Relaxed structures: KBiSe2

In KBiSe2 at 3 GPa, every Se atom was replaced by S or Te. Each began in the structure of KBiSe2, and the atoms and the lattice relaxed at 3 GPa within its symmetry.

KBiSe2 (R3m), at 3 GPa, relaxed in rev-vdW-DF2 (Quantum ESPRESSO):
{"group": "R3m", "cell": {"a": 4.148, "c": 22.905}, "sites": [["Bi", "3a", 0, 0, 0.1686], ["K", "3a", 0, 0, 0.0003], ["Se", "3a", 0, 0, 0.5757], ["Se", "3a", 0, 0, 0.7612]]}

KBiSe2 (R3m), at 3 GPa, relaxed in optB88-vdW (CP2K):
{"group": "R3m", "cell": {"a": 4.198, "c": 23.004}, "sites": [["Bi", "3a", 0, 0, 0.1687], ["K", "3a", 0, 0, 0.0002], ["Se", "3a", 0, 0, 0.5764], ["Se", "3a", 0, 0, 0.7606]]}

KBiS2 (R3m), at 3 GPa, relaxed in r2SCAN (our DFT code):
{"group": "R3m", "cell": {"a": 4.02, "c": 22.138}, "sites": [["Bi", "3a", 0, 0, 0.1686], ["K", "3a", 0, 0, 0.0001], ["S", "3a", 0, 0, 0.574], ["S", "3a", 0, 0, 0.7631]]}

KBiS2 (R3m), at 3 GPa, relaxed in PBEsol (our DFT code):
{"group": "R3m", "cell": {"a": 3.982, "c": 21.937}, "sites": [["Bi", "3a", 0, 0, 0.8313], ["K", "3a", 0, 0, 0.9999], ["S", "3a", 0, 0, 0.2375], ["S", "3a", 0, 0, 0.4255]]}

KBiS2 (R3m), at 3 GPa, relaxed in optB88-vdW (CP2K):
{"group": "R3m", "cell": {"a": 4.055, "c": 22.169}, "sites": [["Bi", "3a", 0, 0, 0.8312], ["K", "3a", 0, 0, 0.0001], ["S", "3a", 0, 0, 0.2385], ["S", "3a", 0, 0, 0.4244]]}

KBiTe2 (R3m), at 3 GPa, relaxed in r2SCAN (our DFT code):
{"group": "R3m", "cell": {"a": 4.411, "c": 24.431}, "sites": [["Bi", "3a", 0, 0, 0.8315], ["K", "3a", 0, 0, 0.9993], ["Te", "3a", 0, 0, 0.2382], ["Te", "3a", 0, 0, 0.4251]]}

KBiTe2 (R3m), at 3 GPa, relaxed in PBEsol (our DFT code):
{"group": "R3m", "cell": {"a": 4.356, "c": 24.194}, "sites": [["Bi", "3a", 0, 0, 0.1685], ["K", "3a", 0, 0, 0.0007], ["Te", "3a", 0, 0, 0.5754], ["Te", "3a", 0, 0, 0.7613]]}

KBiTe2 (R3m), at 3 GPa, relaxed in rev-vdW-DF2 (Quantum ESPRESSO):
{"group": "R3m", "cell": {"a": 4.389, "c": 24.354}, "sites": [["Bi", "3a", 0, 0, 0.8315], ["K", "3a", 0, 0, 0.9993], ["Te", "3a", 0, 0, 0.2392], ["Te", "3a", 0, 0, 0.4242]]}

KBiTe2 (R3m), at 3 GPa, relaxed in optB88-vdW (CP2K):
{"group": "R3m", "cell": {"a": 4.446, "c": 24.293}, "sites": [["Bi", "3a", 0, 0, 0.8315], ["K", "3a", 0, 0, 0.9993], ["Te", "3a", 0, 0, 0.2408], ["Te", "3a", 0, 0, 0.4226]]}
